La2ScSnN (P4/mmm)

La2ScSnN was built from La2YSnN (P4/mmm) by replacing Y by Sc.

How was it computed?
Structure relaxed by r2SCAN in our DFT code. Relaxed separately: PBEsol (our DFT code).

Computing times, on virtual CPUs of a shared AMD EPYC server
Method | k-points | One run
r2SCAN (our DFT code) | 8×8×9 | 42 s on 1 CPU
PBEsol (our DFT code) | 8×8×9 | 32 s on 1 CPU
SCAN (VASP) | 8×8×9 | not given
TM (VASP) | 8×8×9 | not given
HSE06 (our DFT code) | 7×7×7 | 35 s on 4 CPUs
One run is the wall time to compute the 5-atom cell from scratch, at fixed geometry with those k-points, plus any analysis of its bands, orbitals and charges, which differs between methods.

A machine-learned potential finds that this structure, once disturbed, distorts and gains at least 15 meV per atom. The plasma energy is the unscreened one, from the bands' slopes on the Fermi surface, which was sampled on a fine grid of its own, and not on the k-mesh. It is not the plasmon's energy, which is shifted by transitions between bands. Among metals that have been measured, Drude fits to optical data mostly come within 10% of such values for simple and noble metals. They are up to about 40% lower for transition metals and their compounds, and lower still for strongly correlated ones. The mean over directions is a root mean square. The product ρλ of resistivity and mean free path follows from the Fermi surface alone, which was sampled on a fine grid of its own, and not on the k-mesh. It assumes one mean free path λ for all electrons, and gives neither ρ nor λ by itself. The smaller it is, the less resistivity a thin film's or wire's surfaces add. As a guide to real films it is rough: among metals that have been measured, fits to resistivity against thickness match it for some, and are larger for most, at times tenfold. The mean over directions is a harmonic one.

What does the calculation predict?
Method | Formation energy (eV/atom) | Volume per atom (Å³) | Drude plasma energy (mean over directions), in eV | Resistivity times mean free path, ρλ (mean over directions), in 10⁻¹⁶ Ω m²
r2SCAN | −1.130 | 24.08 | 3.21 | 15.7
PBEsol | −1.072 | 23.14 | 3.30 | 14.3

It has no band gap in r2SCAN, and the states at the Fermi level are mainly La d and Sc d. It has none in HSE06 either.

What is known of its stability?
At 0 K, PBEsol finds no imaginary vibration at the zone centre, though the machine-learned potential PET-OMAD-S finds it unstable, with imaginary vibration in a supercell of 80 atoms (down to 38i cm⁻¹).

Where are the atoms?
The crystal is tetragonal, P4/mmm (No. 123), with a = 5.225 Å, c = 4.409 Å. Its sites are N 1b (0, 0, 1/2); Sc 1a (0, 0, 0); Sn 1c (1/2, 1/2, 0); La 2e (0, 1/2, 1/2).